Relaxed structures: MnFe4Co2

The amount of Ru in MnFe4Co2 was varied, by putting it in place of one Fe atom (next to 6 Fe and 2 Mn) in cells of 28, 14 and 7 atoms. In each cell the atoms and the lattice relaxed.

MnFe4Co2 (Fmm2), spin-polarized, relaxed in PBEsol:
{"group": "Fmm2", "cell": {"a": 2.771, "b": 3.957, "c": 27.662}, "sites": [["Co", "4a", 0, 0, 0.1428], ["Co", "4a", 0, 0, 0.9999], ["Fe", "4a", 0, 0, 0.2862], ["Fe", "4a", 0, 0, 0.4283], ["Fe", "4a", 0, 0, 0.5714], ["Fe", "4a", 0, 0, 0.7144], ["Mn", "4a", 0, 0, 0.857]]}

Ru substituting for Fe (next to 6 Fe and 2 Mn) in MnFe4Co2 (Fmm2), 12.5% Ru, spin-polarized, relaxed in PBEsol:
14
Lattice="-2.7899 0 0 0 4.0032 0 0 2.0016 -13.9411" pbc="T T T"
Co 0 2.002 -13.915
Co -1.395 4.003 -13.938
Fe -1.395 2.002 -11.953
Fe 0 4.003 -11.971
Co 0 2.002 -9.992
Co -1.395 4.003 -10
Fe -1.395 2.002 -8.008
Fe 0 4.003 -8.05
Fe 0 2.002 -6.017
Ru -1.395 4.003 -5.907
Mn -1.395 2.002 -3.998
Mn 0 4.003 -3.867
Fe 0 2.002 -1.987
Fe -1.395 4.003 -1.925

Ru substituting for Fe (next to 6 Fe and 2 Mn) in MnFe4Co2 (Fmm2), 12.5% Ru, spin-polarized, relaxed in r2SCAN (doubtful):
14
Lattice="-2.8681 0 0 0 4.0565 0 0 2.0283 -14.2109" pbc="T T T"
Co 0 2.028 -14.172
Co -1.434 4.057 -14.164
Fe -1.434 2.028 -12.186
Fe 0 4.057 -12.183
Co 0 2.028 -10.2
Co -1.434 4.057 -10.2
Fe -1.434 2.028 -8.212
Fe 0 4.057 -8.229
Fe 0 2.028 -6.183
Ru -1.434 4.057 -6.059
Mn -1.434 2.028 -4.011
Mn 0 4.057 -4.017
Fe -1.434 4.057 -1.975
Fe 0 2.028 -1.896

Ru substituting for Fe (next to 6 Fe and 2 Mn) in MnFe4Co2 (Fmm2), 25% Ru, spin-polarized, relaxed in PBEsol (doubtful):
7
Lattice="1.3383 2.1102 0.0424 -1.3383 2.1102 0.0424 1.3383 0.2889 14.0026" pbc="T T T"
Fe 0.016 2.123 1.995
Co 1.355 2.067 3.982
Fe 0.016 2.068 5.96
Ru 1.355 2.631 8.116
Mn 0.016 1.926 10.11
Fe 1.355 2.495 12.035
Co 1.355 0.367 13.974
